Relaxed structures: CoCu

In CoCu, every Co atom was replaced by Al, Rh or Ir. Each began in the structure of CoCu, and the atoms and the lattice relaxed within its symmetry.

CoCu (P-6m2), spin-polarized, relaxed in PBEsol (GPAW):
{"group": "P-6m2", "cell": {"a": 2.467, "c": 4.179}, "sites": [["Co", "1b", 0, 0, 0.5], ["Cu", "1c", "1/3", "2/3", 0]]}

AlCu (P-6m2), held on the lattice of CoCu, relaxed in PBEsol (GPAW):
{"group": "P-6m2", "cell": {"a": 2.467, "c": 4.179}, "sites": [["Al", "1b", 0, 0, 0.5], ["Cu", "1c", "1/3", "2/3", 0]]}
